Relaxed structures: Sr2HfPbO6

Films of Sr2HfPbO6 with (010) faces were cut to different thicknesses. Each has the bulk's composition, and bare surfaces. Indices refer to the conventional cell of the ordered crystal (P21/c). The in-plane lattice was held at the bulk's, and all atoms relaxed.

Sr2HfPbO6 (P21/c), relaxed in PBEsol:
{"group": "P2_1/c", "cell": {"a": 5.788, "b": 5.882, "c": 10.059, "beta": 125.13}, "sites": [["Hf", "2d", 0.5, 0, 0.5], ["O", "4e", 0.1699, 0.5271, 0.7562], ["O", "4e", 0.258, 0.2028, 0.5441], ["O", "4e", 0.3458, 0.7155, 0.5474], ["Pb", "2a", 0, 0, 0], ["Sr", "4e", 0.2592, 0.5409, 0.2493]]}

The (010) surface of Sr2HfPbO6 (P21/c), 5.9 Å film, relaxed in HSE06:
20
Lattice="8.2386 -0.0001 0 -0.0002 5.8001 0 0 0 18.4764" pbc="T T F"
O 4.235 1.203 6.756
O 8.146 1.329 6.82
Sr 2.02 0.229 7.195
Sr 6.233 5.679 7.492
O 6.218 3.228 7.907
Pb 4.172 2.688 8.129
Hf 8.189 2.7 8.172
O 2.012 2.468 8.333
O 0.277 4.739 8.389
O 3.812 4.736 8.518
O 7.931 1.836 9.958
O 4.396 1.839 10.088
O 6.131 5.368 10.143
Pb 0.052 5.588 10.348
Hf 4.069 5.6 10.305
O 2.099 0.329 10.569
Sr 2.113 2.779 10.985
Sr 6.139 3.129 11.281
O 0.115 4.103 11.721
O 4.026 4.229 11.656

The (010) surface of Sr2HfPbO6 (P21/c), 5.9 Å film, relaxed in PBEsol:
20
Lattice="8.2269 0 0 -0.0002 5.788 0 0 0 18.4764" pbc="T T F"
O 4.236 1.181 6.743
O 8.131 1.326 6.834
Sr 2.012 0.238 7.189
Sr 6.228 5.668 7.508
O 6.217 3.238 7.908
Pb 4.167 2.676 8.132
Hf 8.173 2.696 8.187
O 2.001 2.438 8.361
O 0.291 4.729 8.355
O 3.79 4.751 8.499
O 7.904 1.857 9.977
O 4.405 1.835 10.121
O 6.114 5.332 10.116
Pb 0.054 5.57 10.344
Hf 4.06 5.59 10.289
O 2.104 0.344 10.568
Sr 2.114 2.774 10.969
Sr 6.125 3.132 11.287
O 4.018 4.22 11.642
O 0.123 4.075 11.733

The (010) surface of Sr2HfPbO6 (P21/c), 5.9 Å film, relaxed in r2SCAN:
20
Lattice="8.2557 -0.0007 0 -0.0006 5.8153 0 0 0 18.4764" pbc="T T F"
O 4.246 1.199 6.739
O 8.159 1.339 6.826
Sr 2.023 0.224 7.199
Sr 6.243 5.693 7.495
O 6.235 3.231 7.94
Pb 4.177 2.691 8.126
Hf 8.206 2.708 8.18
O 2.013 2.475 8.344
O 0.273 4.747 8.369
O 3.827 4.764 8.505
O 7.955 1.856 9.972
O 4.401 1.839 10.107
O 6.141 5.382 10.132
Hf 4.078 5.616 10.297
Pb 0.049 5.6 10.35
O 2.107 0.323 10.536
Sr 2.116 2.785 10.981
Sr 6.15 3.132 11.277
O 0.118 4.107 11.737
O 4.031 4.247 11.65

The (010) surface of Sr2HfPbO6 (P21/c), 8.8 Å film, relaxed in HSE06:
30
Lattice="8.2386 -0.0001 0 -0.0002 5.8001 0 0 0 21.4175" pbc="T T F"
O 4.202 1.138 6.755
O 8.133 1.135 6.863
O 6.25 3.453 7.492
Sr 2.027 0.158 7.567
Sr 6.188 0.046 7.846
O 1.979 2.82 7.829
Pb 4.203 2.843 7.817
Hf 8.147 2.78 7.858
O 0.231 4.685 8.923
O 3.904 4.658 8.899
O 4.459 1.726 9.632
O 7.882 1.858 9.568
Sr 2.076 2.959 10.39
Pb 0 0 10.709
Hf 4.119 0 10.709
O 2.109 0.434 10.683
O 6.13 5.366 10.734
Sr 6.163 2.841 11.028
O 0.357 3.942 11.849
O 3.78 4.074 11.786
O 4.334 1.142 12.519
O 8.007 1.115 12.495
Hf 0.092 3.02 13.56
Pb 4.035 2.957 13.601
O 6.259 2.98 13.588
Sr 2.05 5.754 13.572
O 1.989 2.347 13.925
Sr 6.211 5.642 13.851
O 0.105 4.665 14.554
O 4.036 4.662 14.662

The (010) surface of Sr2HfPbO6 (P21/c), 8.8 Å film, relaxed in PBEsol:
30
Lattice="8.2269 0 0 -0.0002 5.788 0 0 0 21.4175" pbc="T T F"
O 4.219 1.093 6.755
O 8.101 1.113 6.888
Sr 2.025 0.165 7.542
O 6.253 3.478 7.486
O 1.971 2.764 7.806
Pb 4.202 2.835 7.797
Sr 6.174 0.054 7.912
Hf 8.129 2.773 7.858
O 0.298 4.658 8.914
O 3.839 4.661 8.915
O 4.465 1.721 9.633
O 7.847 1.876 9.574
Sr 2.084 2.973 10.356
Pb 0 0 10.709
Hf 4.113 0 10.709
O 2.116 0.479 10.742
O 6.111 5.309 10.675
Sr 6.143 2.815 11.061
O 0.379 3.912 11.843
O 3.762 4.067 11.784
O 4.388 1.127 12.502
O 7.929 1.13 12.504
Sr 2.053 5.734 13.506
Hf 0.097 3.015 13.559
Pb 4.024 2.953 13.62
O 6.256 3.024 13.611
O 1.974 2.31 13.932
Sr 6.202 5.623 13.875
O 0.125 4.675 14.53
O 4.008 4.695 14.662

The (010) surface of Sr2HfPbO6 (P21/c), 8.8 Å film, relaxed in r2SCAN:
30
Lattice="8.2557 -0.0007 0 -0.0006 5.8153 0 0 0 21.4175" pbc="T T F"
O 4.216 1.106 6.748
O 8.145 1.125 6.87
O 6.271 3.46 7.491
Sr 2.034 0.141 7.575
O 1.98 2.822 7.813
Pb 4.211 2.843 7.792
Hf 8.163 2.779 7.848
Sr 6.198 0.043 7.88
O 0.24 4.68 8.919
O 3.903 4.666 8.915
O 4.472 1.719 9.62
O 7.896 1.869 9.565
Sr 2.086 2.971 10.384
Pb 0 0 10.709
Hf 4.128 0 10.709
O 2.12 0.442 10.682
O 6.136 5.372 10.735
Sr 6.169 2.843 11.033
O 3.783 4.096 11.797
O 0.359 3.946 11.853
O 4.352 1.149 12.503
O 8.015 1.134 12.498
Sr 2.057 5.771 13.537
Hf 0.092 3.036 13.569
Pb 4.044 2.972 13.626
O 6.275 2.992 13.605
Sr 6.221 5.673 13.842
O 1.985 2.354 13.926
O 0.11 4.69 14.547
O 4.039 4.708 14.67

The (010) surface of Sr2HfPbO6 (P21/c), 11.8 Å film, relaxed in HSE06:
40
Lattice="8.2386 -0.0001 0 -0.0002 5.8001 0 0 0 24.3586" pbc="T T F"
O 4.211 1.115 6.735
O 8.124 1.105 6.88
Sr 2.032 0.138 7.522
O 6.252 3.409 7.537
Sr 6.176 0.007 7.817
Pb 4.191 2.806 7.825
O 1.983 2.72 7.866
Hf 8.157 2.741 7.894
O 0.294 4.647 8.901
O 3.861 4.619 8.897
O 4.44 1.707 9.63
O 7.908 1.841 9.619
Sr 2.068 2.942 10.479
O 6.143 5.321 10.568
Hf 4.149 5.773 10.687
Pb 8.224 5.752 10.679
O 2.105 0.402 10.764
Sr 6.15 2.848 11.045
O 3.817 4.084 11.888
O 0.34 4.022 11.961
O 4.459 1.122 12.398
O 7.936 1.184 12.47
Sr 2.031 5.748 13.314
O 6.224 3.302 13.595
Hf 0.03 2.873 13.672
Pb 4.105 2.852 13.679
O 2.023 2.421 13.79
Sr 6.188 0.042 13.88
O 0.32 4.607 14.729
O 3.789 4.741 14.739
O 4.413 1.747 15.457
O 7.98 1.719 15.462
Sr 2.056 2.907 16.541
Hf 4.037 5.641 16.464
O 6.102 5.62 16.493
Pb 0.071 5.707 16.533
O 2.133 0.509 16.822
Sr 6.151 3.038 16.836
O 4.004 4.005 17.479
O 0.091 4.015 17.624

The (010) surface of Sr2HfPbO6 (P21/c), 11.8 Å film, relaxed in PBEsol:
40
Lattice="8.2269 0 0 -0.0002 5.788 0 0 0 24.3586" pbc="T T F"
O 4.214 1.065 6.736
O 8.1 1.072 6.914
Sr 2.03 0.134 7.532
O 6.256 3.426 7.51
O 1.972 2.695 7.837
Pb 4.189 2.799 7.799
Sr 6.156 0.009 7.87
Hf 8.138 2.733 7.887
O 0.339 4.614 8.905
O 3.818 4.619 8.914
O 4.455 1.708 9.628
O 7.878 1.869 9.626
Sr 2.067 2.964 10.434
O 6.121 5.276 10.525
Pb 8.21 5.746 10.681
Hf 4.14 5.768 10.685
O 2.113 0.45 10.765
Sr 6.134 2.841 11.061
O 3.784 4.085 11.875
O 0.379 4.005 11.97
O 4.493 1.111 12.389
O 7.898 1.191 12.484
Sr 2.021 5.735 13.298
O 6.227 3.344 13.593
Hf 0.026 2.874 13.673
Pb 4.097 2.852 13.677
O 2.008 2.382 13.834
Sr 6.181 0.07 13.925
O 0.341 4.602 14.73
O 3.765 4.763 14.733
O 7.932 1.725 15.445
O 4.452 1.72 15.454
Sr 2.042 2.903 16.489
Hf 4.024 5.627 16.471
O 6.085 5.589 16.522
Pb 0.075 5.693 16.56
O 2.143 0.532 16.849
Sr 6.143 3.028 16.827
O 3.986 3.966 17.445
O 0.101 3.959 17.622

The (010) surface of Sr2HfPbO6 (P21/c), 11.8 Å film, relaxed in r2SCAN:
40
Lattice="8.2557 -0.0007 0 -0.0006 5.8153 0 0 0 24.3586" pbc="T T F"
O 4.222 1.087 6.726
O 8.136 1.095 6.887
Sr 2.039 0.123 7.533
O 6.273 3.418 7.532
Sr 6.184 0.007 7.849
O 1.983 2.733 7.839
Pb 4.198 2.812 7.795
Hf 8.173 2.743 7.879
O 0.302 4.644 8.902
O 3.86 4.631 8.91
O 4.452 1.707 9.615
O 7.926 1.859 9.612
Sr 2.074 2.965 10.46
O 6.147 5.334 10.558
Hf 4.155 5.795 10.685
Pb 8.241 5.772 10.681
O 2.116 0.419 10.754
Sr 6.16 2.861 11.038
O 3.817 4.106 11.883
O 0.349 4.033 11.968
O 4.477 1.125 12.39
O 7.946 1.198 12.475
Sr 2.032 5.769 13.321
O 6.244 3.327 13.604
Hf 0.027 2.888 13.673
Pb 4.114 2.865 13.678
O 2.019 2.427 13.8
Sr 6.202 0.057 13.899
O 0.324 4.615 14.743
O 3.798 4.767 14.747
O 7.988 1.723 15.448
O 4.43 1.736 15.457
Sr 2.055 2.915 16.51
O 6.11 5.64 16.52
Hf 4.045 5.651 16.48
Pb 0.069 5.72 16.563
O 2.145 0.511 16.826
Sr 6.167 3.03 16.826
O 4.008 4.003 17.472
O 0.094 3.995 17.633
